Orthorhombic SrCr2Ta2O9 from first principles

The starting structure is that of SrBi2Ta2O9 (Aea2), with Bi replaced by Cr.

VASP relaxed the atoms and the lattice in PBE+U, with PBE PAW potentials (O, Cr_pv, Sr_sv, Ta_pv), a 520 eV cutoff, Gaussian smearing of 0.05 eV, U = 3.7 eV on Cr d and 4×4×4 k-points along the computed cell's own vectors. r2SCAN was run once at that geometry, with no U, from the same starting spins. Its potential for Cr has the 3p shell in the core. The spins are collinear and spin–orbit coupling is left out, so no moment has an orbital part. An atom's moment is the part within a sphere round it, so the atoms' moments needn't add up to the cell's. In a test, such moments on V to Ni lay typically 0.2 to 0.4 μB from measured ordered moments. In a test, a search of spin orders like the one below ended with antiparallel spins for three in four known antiferromagnets, and with parallel ones for seven in eight ferromagnets.

Computing times, on virtual CPUs of a shared Intel Xeon server
Method | k-points | Work | Runs | Total CPU time
PBE+U (VASP) | 4×4×4 | 1 cell of 28 atoms, relaxed | 5 | 3.8 h
r2SCAN (VASP) | 4×4×4 | 1 cell of 28 atoms, fixed geometry | 1 | 2 h
A total includes any relaxation, mostly from another method's geometry, and further runs for band edges, spin states, other properties or references, whose cells and meshes can differ.

The atoms moved far, or the cell changed much in shape, as it relaxed. So its bonds may not be those of the starting structure. The PBE+U formation energy is against the pure elements, each relaxed by the same method but with no U on Cr. It includes the fitted corrections of Wang et al. (2021) that the Materials Project uses: −0.687 eV for each O and −1.999 eV for each Cr. In a test on known compounds, such values lay typically 0.05 eV per atom from measured enthalpies, and over 0.18 in one case of ten. It doesn't show whether the crystal is stable against other compounds.

The crystal is orthorhombic (Aea2). Its 28-atom cell in fractional coordinates:
a, b, c = 5.563, 5.557, 12.476 Å; α, β, γ = 77.13°, 90°, 90°
O 0.6182 0.7855 0.3243
O 0.5866 0.0889 0.4819
O 0.4134 0.5708 0.5181
O 0.8818 0.2855 0.3243
O 0 0.4496 0
O 0.5 0.9496 0
O 0.7608 0.2791 0.8289
O 0.2392 0.108 0.1711
O 0.2406 0.7812 0.8579
O 0.0866 0.0708 0.5181
O 0.2594 0.2812 0.8579
O 0.2608 0.608 0.1711
O 0.7406 0.1392 0.1421
O 0.7392 0.7791 0.8289
O 0.1182 0.6099 0.6757
O 0.7594 0.6392 0.1421
O 0.3818 0.1099 0.6757
O 0.9134 0.5889 0.4819
Cr 0.1477 0.3655 0.5762
Cr 0.8523 0.9418 0.4238
Cr 0.6477 0.4418 0.4238
Cr 0.3523 0.8655 0.5762
Sr 0 0.9601 0
Sr 0.5 0.4601 0
Ta 0.4917 0.0439 0.8258
Ta 0.5083 0.8697 0.1742
Ta 0.0083 0.5439 0.8258
Ta 0.9917 0.3697 0.1742

Spin moments in μB, in the same order of atoms:
PBE+U: −0.02 −0.09 −0.09 −0.02 0.00 0.00 0.00 0.00 0.00 −0.09 0.00 0.00 0.00 0.00 −0.02 0.00 −0.02 −0.09 2.99 2.99 2.99 2.99 0.00 0.00 0.01 0.01 0.01 0.01
r2SCAN: −0.01 −0.05 −0.05 −0.01 0.00 0.00 0.00 0.00 0.00 −0.05 0.00 0.00 0.00 0.00 −0.01 0.00 −0.01 −0.05 2.92 2.92 2.92 2.92 0.00 0.00 0.02 0.02 0.02 0.02

Net spin moment of the 28-atom cell: PBE+U gives 12.00 μB, r2SCAN gives 12.01 μB
Formation energy: PBE+U gives −2.939 eV/atom
Volume: PBE+U gives 13.43 Å³ per atom

In PBE+U the state given has parallel spins, and a gap at the computed k-points. Its spins started with sizes of 4 μB on Cr. The crystal was first relaxed from a start with parallel spins, and two other patterns of signs were then tried at that geometry. The first state is the one given. The nearest other had antiparallel spins that cancel, and lay 16 meV per atom of Cr above it. An order that wasn't tried may lie lower. The relaxation kept the symmetry of the atoms and their starting spins. Any distortions of under 0.02 Å were then averaged out.